Relaxed structures: CsKMnH6

In CsKMnH6, every K atom was replaced by Na or Rb. Each began in the structure of CsKMnH6, and the atoms and the lattice relaxed within its symmetry.

CsRbMnH6 (F-43m), held on the lattice of CsKMnH6, spin-polarized, relaxed in PBEsol (VASP):
{"group": "F-43m", "cell": {"a": 8.52}, "sites": [["Cs", "4d", 0.25, 0.25, 0.75], ["H", "24f", 0, 0, 0.1928], ["Mn", "4a", 0, 0, 0], ["Rb", "4c", 0.25, 0.25, 0.25]]}
